Relaxed structures: Pt5AgZn6

Films of Pt5AgZn6 with (010) faces were cut to different thicknesses. Each has the bulk's composition, and bare surfaces. Indices refer to the conventional cell of the ordered crystal (Cmmm). On the tetragonal axes of the simpler crystal in which Ag and Pt aren't told apart, (010) is of the type {110}. The in-plane lattice was held at the bulk's, and all atoms relaxed.

The (010) surface of Pt5AgZn6 (Cmmm), 6.0 Å film, relaxed in r2SCAN:
12
Lattice="7.0652 0 0 0 4.0296 0 0 0 17.0669" pbc="T T F"
Zn 1.727 2.015 6.368
Zn 5.338 2.015 6.368
Pt 0 0 6.622
Pt 3.533 0 6.65
Zn 1.732 0 8.533
Zn 5.333 0 8.533
Pt 0 2.015 8.533
Ag 3.533 2.015 8.533
Pt 0 0 10.445
Pt 3.533 0 10.417
Zn 1.727 2.015 10.699
Zn 5.338 2.015 10.699

The (010) surface of Pt5AgZn6 (Cmmm), 6.0 Å film, relaxed in PBEsol:
12
Lattice="7.059 0 0 0 4.0015 0 0 0 17.0669" pbc="T T F"
Zn 1.732 2.001 6.388
Zn 5.327 2.001 6.388
Pt 0 0 6.638
Pt 3.529 0 6.658
Zn 1.737 0 8.533
Zn 5.322 0 8.533
Pt 0 2.001 8.533
Ag 3.529 2.001 8.533
Pt 0 0 10.429
Pt 3.529 0 10.409
Zn 1.732 2.001 10.678
Zn 5.327 2.001 10.678

The (010) surface of Pt5AgZn6 (Cmmm), 12.0 Å film, relaxed in r2SCAN:
24
Lattice="7.0652 0 0 0 4.0296 0 0 0 23.0662" pbc="T T F"
Zn 1.742 2.015 6.333
Zn 5.324 2.015 6.333
Pt 0 0 6.575
Pt 3.533 0 6.6
Zn 1.732 0 8.488
Zn 5.333 0 8.488
Pt 0 2.015 8.522
Ag 3.533 2.015 8.53
Pt 0 0 10.501
Pt 3.533 0 10.497
Zn 1.742 2.015 10.572
Zn 5.323 2.015 10.572
Zn 1.742 0 12.494
Zn 5.323 0 12.494
Pt 0 2.015 12.565
Pt 3.533 2.015 12.569
Pt 0 0 14.544
Ag 3.533 0 14.537
Zn 1.732 2.015 14.578
Zn 5.333 2.015 14.578
Pt 0 2.015 16.491
Pt 3.533 2.015 16.466
Zn 1.742 0 16.733
Zn 5.324 0 16.733

The (010) surface of Pt5AgZn6 (Cmmm), 12.0 Å film, relaxed in PBEsol:
24
Lattice="7.059 0 0 0 4.0015 0 0 0 23.0662" pbc="T T F"
Zn 1.743 2.001 6.372
Zn 5.316 2.001 6.372
Pt 0 0 6.612
Pt 3.529 0 6.635
Zn 1.736 0 8.514
Zn 5.323 0 8.514
Pt 0 2.001 8.54
Ag 3.529 2.001 8.55
Pt 0 0 10.51
Pt 3.529 0 10.509
Zn 1.742 2.001 10.573
Zn 5.317 2.001 10.573
Zn 1.742 0 12.493
Zn 5.317 0 12.493
Pt 0 2.001 12.556
Pt 3.529 2.001 12.557
Pt 0 0 14.527
Ag 3.529 0 14.516
Zn 1.736 2.001 14.552
Zn 5.323 2.001 14.552
Pt 3.529 2.001 16.431
Pt 0 2.001 16.454
Zn 1.743 0 16.695
Zn 5.316 0 16.695

The (010) surface of Pt5AgZn6 (Cmmm), 18.0 Å film, relaxed in r2SCAN:
36
Lattice="7.0652 0 0 0 4.0296 0 0 0 29.0655" pbc="T T F"
Zn 1.746 2.015 6.321
Zn 5.319 2.015 6.321
Pt 0 0 6.561
Pt 3.533 0 6.591
Zn 1.734 0 8.472
Zn 5.331 0 8.472
Pt 0 2.015 8.493
Ag 3.533 2.015 8.517
Pt 0 0 10.481
Pt 3.533 0 10.501
Zn 1.741 2.015 10.541
Zn 5.324 2.015 10.541
Zn 1.74 0 12.474
Zn 5.325 0 12.474
Pt 0 2.015 12.525
Pt 3.533 2.015 12.55
Pt 0 0 14.533
Ag 3.533 0 14.533
Zn 1.717 2.015 14.533
Zn 5.348 2.015 14.533
Pt 0 2.015 16.541
Pt 3.533 2.015 16.516
Zn 1.74 0 16.591
Zn 5.325 0 16.591
Zn 1.741 2.015 18.525
Zn 5.324 2.015 18.525
Pt 0 0 18.584
Pt 3.533 0 18.565
Ag 3.533 2.015 20.549
Zn 1.734 0 20.593
Zn 5.331 0 20.593
Pt 0 2.015 20.572
Pt 0 0 22.505
Pt 3.533 0 22.475
Zn 1.746 2.015 22.744
Zn 5.319 2.015 22.744

The (010) surface of Pt5AgZn6 (Cmmm), 18.0 Å film, relaxed in PBEsol:
36
Lattice="7.059 0 0 0 4.0015 0 0 0 29.0655" pbc="T T F"
Zn 1.748 2.001 6.378
Zn 5.311 2.001 6.378
Pt 0 0 6.619
Pt 3.529 0 6.645
Zn 1.738 0 8.52
Zn 5.321 0 8.52
Pt 0 2.001 8.535
Ag 3.529 2.001 8.558
Pt 0 0 10.513
Pt 3.529 0 10.532
Zn 1.742 2.001 10.564
Zn 5.317 2.001 10.564
Zn 1.741 0 12.494
Zn 5.318 0 12.494
Pt 0 2.001 12.539
Pt 3.529 2.001 12.56
Pt 0 0 14.533
Ag 3.529 0 14.533
Zn 1.722 2.001 14.533
Zn 5.337 2.001 14.533
Pt 0 2.001 16.527
Pt 3.529 2.001 16.506
Zn 1.741 0 16.571
Zn 5.318 0 16.571
Pt 3.529 0 18.533
Zn 1.742 2.001 18.501
Zn 5.317 2.001 18.501
Pt 0 0 18.553
Zn 1.738 0 20.546
Zn 5.321 0 20.546
Pt 0 2.001 20.53
Ag 3.529 2.001 20.507
Pt 0 0 22.446
Pt 3.529 0 22.42
Zn 1.748 2.001 22.687
Zn 5.311 2.001 22.687
